Tetragonal LaPt2Zn2 from first principles

The starting structure is a calculated one from the Open Quantum Materials Database.

The geometry is from r2SCAN (our DFT code, 500 eV cutoff) under symmetry constraints. Values from PBEsol (our DFT code), the hybrid HSEsol+SOC (our DFT code) and the machine-learned potential PET-OMAD-S follow a separate relaxation.

Computing times, on virtual CPUs of a shared AMD EPYC server
Method | k-points | One run
r2SCAN (our DFT code) | 9×9×9 | 56 s on 1 CPU
r2SCAN (VASP) | 9×9×9 | not given
PBEsol (our DFT code) | 9×9×9 | 44 s on 1 CPU
MS-PBEl (VASP) | 9×9×9 | not given
r2SCAN+D3(BJ)-ATM (our DFT code) | 9×9×9 | 28 s on 1 CPU
HSE06 (our DFT code) | 9×9×9 | 1.8 min on 8 CPUs
HSEsol+SOC (our DFT code) | 9×9×9 | 9.3 min on 16 CPUs
PET-OMAD-S | n/a | under 1 s on 1 CPU
One run is the wall time to compute the 5-atom cell from scratch, at fixed geometry with those k-points, plus any analysis of its bands, orbitals and charges, which differs between methods.

HSEsol+SOC tends to make a metal's bands too wide and its moments too large, so a GGA is often nearer to measurement. HSEsol is HSE06's screened hybrid on PBEsol in place of PBE. The density of states is a broadened average over interpolated bands, and can be 20% or more from the value at the Fermi level itself.

The crystal is tetragonal (I4/mmm). Its primitive cell in POSCAR format:
LaPt2Zn2
1.0
-4.0484 0 0
0 4.0484 0
2.0242 -2.0242 -5.925
Zn La Pt
2 1 2
Direct
0.75 0.25 0.5
0.25 0.75 0.5
0 0 0
0.6148 0.6148 0.2297
0.3852 0.3852 0.7703

Formation energy (eV/atom): r2SCAN gives −0.896, PBEsol gives −0.769, PET-OMAD-S gives −0.761
Bulk modulus (GPa): PBEsol gives 119, PET-OMAD-S gives 110
Density of states within 0.4 eV of E_F (states/eV per atom): r2SCAN gives 0.43, PBEsol gives 0.44, HSEsol+SOC gives 0.36

At 0 K, PBEsol finds no imaginary vibration at the zone centre.